WGeSi (C2/m)

The starting structure is that of WSi2 (I4/mmm), with 1/2 of the Si replaced by Ge in one ordered arrangement.

The geometry is from PBEsol (GPAW, 500 eV cutoff) under symmetry constraints. Values from the machine-learned potential PET-OMAD-S follow a separate relaxation.

Computing times, on virtual CPUs of a shared server
Method | k-points | One run
PBEsol (GPAW) | 13×13×6 | 2.4 min on 8 CPUs
PET-OMAD-S | n/a | under 1 s on 1 CPU
One run is the wall time to compute the 6-atom cell from scratch, at fixed geometry with those k-points, plus any analysis of its bands, orbitals and charges, which differs between methods.

The density of states is a broadened average over interpolated bands, and can be 20% or more from the value at the Fermi level itself.

data_WGeSi
_symmetry_space_group_name_H-M 'C2/m'
_symmetry_Int_Tables_number 12
_cell_length_a 8.636
_cell_length_b 3.256
_cell_length_c 6.53
_cell_angle_alpha 90
_cell_angle_beta 112.17
_cell_angle_gamma 90
loop_
_atom_site_label
_atom_site_fract_x
_atom_site_fract_y
_atom_site_fract_z
Si1 0.6625 0 0.0754
Ge1 0.3341 0 0.4115
W1 0.0015 0 0.7575

Property | PBEsol | PET-OMAD-S
Formation energy (eV/atom) | −0.228 | −0.227
Volume per atom (Å³) | 14.17 | 14.15
Bulk modulus (GPa) | n/a | 199
Density of states at E_F (states/eV per atom) | 0.17 | n/a

It has no band gap in PBEsol, and the states at the Fermi level are mainly W d.

At 0 K, PET-OMAD-S finds no imaginary vibration in a supercell of 48 atoms.